Relaxed structures: ScSbSe2Te

In a sheet of ScSbSe2Te, a fraction x of the Se atoms was replaced by S. Every composition used one cell of 10 atoms with 4 of these sites, and the atoms and the in-plane lattice relaxed.

A sheet of ScSbSe2Te, relaxed in PBE (VASP):
10
Lattice="-6.125 3.5363 0 -2.0424 -3.5376 0 0 0 19.8196" pbc="T T F"
Se -6.125 1.178 6.509
Se -2.041 1.179 6.509
Sb -2.041 -1.18 8.008
Sb -4.082 2.357 8.008
Te -4.083 -0.001 10.134
Te -6.124 3.536 10.134
Sc -6.127 1.179 12.091
Sc -2.043 1.18 12.091
Se -2.043 -1.179 13.295
Se -4.084 2.358 13.295

A sheet of Sc2Sb2Se3STe2, relaxed in PBE (VASP):
10
Lattice="-6.0894 3.5157 0 -2.03 -3.5161 0 0 0 19.7435" pbc="T T F"
Se -6.089 1.172 6.483
Se -2.03 1.172 6.468
Sb -2.036 -1.169 7.984
Sb -4.053 2.34 7.992
Te -4.063 0.002 10.133
Te -6.083 3.512 10.105
Sc -6.125 1.192 12.09
Sc -1.997 1.153 12.098
S -2.034 -1.17 13.107
Se -4.057 2.342 13.288

A sheet of ScSbSeSTe, relaxed in PBE (VASP):
10
Lattice="-6.0539 3.4952 0 -2.019 -3.4971 0 0 0 19.6962" pbc="T T F"
Se -6.05 1.161 6.418
S -2.022 1.168 6.605
Sb -2.044 -1.151 7.947
Sb -4.007 2.313 7.925
Te -4.041 0.002 10.097
Te -6.049 3.492 10.051
Sc -1.984 1.145 12.059
Sc -6.091 1.185 12.053
S -2.021 -1.165 13.087
Se -4.035 2.33 13.262

A sheet of Sc2Sb2SeS3Te2, relaxed in PBE (VASP):
10
Lattice="-6.0157 3.4732 0 -2.0069 -3.476 0 0 0 19.6489" pbc="T T F"
Se -2.001 1.155 6.383
S -6.02 1.158 6.587
Sb -1.984 -1.172 7.909
Sb -4.028 2.326 7.939
Te -4.011 -0.002 10.059
Te -0.001 0.001 10.076
Sc -6.015 1.156 12.065
Sc -2.009 1.16 12.068
S -2.009 -1.158 13.084
S -4.01 2.315 13.09

A sheet of ScSbS2Te, relaxed in PBE (VASP):
10
Lattice="-5.9845 3.4551 0 -1.9961 -3.4573 0 0 0 19.6015" pbc="T T F"
S -5.985 1.151 6.523
S -1.995 1.152 6.523
Sb -1.994 -1.154 7.873
Sb -3.988 2.302 7.873
Te -3.99 -0.001 10.022
Te 0 0 10.022
Sc -5.986 1.151 12.028
Sc -1.996 1.152 12.028
S -1.996 -1.152 13.062
S -3.99 2.304 13.062
